Relaxed structures: TiZr6Bi

The Ti and Bi atoms of TiZr6Bi were arranged in different patterns on the sites that they share. All patterns used one cell of 24 atoms with 6 of these sites, and the atoms and the lattice relaxed.

TiZr6Bi (R-3), relaxed in r2SCAN:
{"group": "R-3", "cell": {"a": 7.996, "c": 9.799}, "sites": [["Bi", "3b", 0, 0, 0.5], ["Ti", "3a", 0, 0, 0], ["Zr", "18f", 0.006, 0.2528, 0.7533]]}

TiZr6Bi (R-3), relaxed in PBEsol:
{"group": "R-3", "cell": {"a": 7.883, "c": 9.67}, "sites": [["Bi", "3b", 0, 0, 0.5], ["Ti", "3a", 0, 0, 0], ["Zr", "18f", 0.0051, 0.2521, 0.7529]]}

TiZr6Bi (R-3), relaxed in r2SCAN+D3(BJ)-ATM:
{"group": "R-3", "cell": {"a": 7.961, "c": 9.757}, "sites": [["Bi", "3b", 0, 0, 0.5], ["Ti", "3a", 0, 0, 0], ["Zr", "18f", 0.0058, 0.2526, 0.7533]]}

TiZr6Bi (P3), relaxed in PBEsol:
{"group": "P3", "cell": {"a": 7.879, "c": 9.664}, "sites": [["Bi", "1a", 0, 0, 0.5118], ["Bi", "1b", "1/3", "2/3", 0.1595], ["Bi", "1b", "1/3", "2/3", 0.6688], ["Ti", "1a", 0, 0, 0.0141], ["Ti", "1c", "2/3", "1/3", 0.3311], ["Ti", "1c", "2/3", "1/3", 0.8331], ["Zr", "3d", 0.0618, 0.6668, 0.9151], ["Zr", "3d", 0.0717, 0.4162, 0.4108], ["Zr", "3d", 0.2537, 0.2489, 0.2566], ["Zr", "3d", 0.2587, 0.0095, 0.7669], ["Zr", "3d", 0.4162, 0.0915, 0.0812], ["Zr", "3d", 0.434, 0.335, 0.5841]]}

TiZr6Bi (P3), relaxed in r2SCAN+D3(BJ)-ATM:
{"group": "P3", "cell": {"a": 7.952, "c": 9.755}, "sites": [["Bi", "1a", 0, 0, 0.5126], ["Bi", "1b", "1/3", "2/3", 0.1593], ["Bi", "1b", "1/3", "2/3", 0.6688], ["Ti", "1a", 0, 0, 0.0159], ["Ti", "1c", "2/3", "1/3", 0.33], ["Ti", "1c", "2/3", "1/3", 0.8312], ["Zr", "3d", 0.0597, 0.6674, 0.9151], ["Zr", "3d", 0.0705, 0.4153, 0.4104], ["Zr", "3d", 0.2554, 0.25, 0.2577], ["Zr", "3d", 0.2586, 0.0085, 0.7671], ["Zr", "3d", 0.4137, 0.0901, 0.0808], ["Zr", "3d", 0.4345, 0.3362, 0.5839]]}

TiZr6Bi (P-3), relaxed in PBEsol:
{"group": "P-3", "cell": {"a": 7.867, "c": 9.713}, "sites": [["Bi", "1b", 0, 0, 0.5], ["Bi", "2d", "1/3", "2/3", 0.6759], ["Ti", "1a", 0, 0, 0], ["Ti", "2d", "1/3", "2/3", 0.1776], ["Zr", "6g", 0.0096, 0.2537, 0.2415], ["Zr", "6g", 0.0619, 0.3979, 0.9235], ["Zr", "6g", 0.0939, 0.6604, 0.4094]]}

TiZr6Bi (P-3), relaxed in r2SCAN+D3(BJ)-ATM:
{"group": "P-3", "cell": {"a": 7.934, "c": 9.818}, "sites": [["Bi", "1b", 0, 0, 0.5], ["Bi", "2d", "1/3", "2/3", 0.6766], ["Ti", "1a", 0, 0, 0], ["Ti", "2d", "1/3", "2/3", 0.1809], ["Zr", "6g", 0.0095, 0.2534, 0.2416], ["Zr", "6g", 0.057, 0.3963, 0.9226], ["Zr", "6g", 0.094, 0.6583, 0.4087]]}
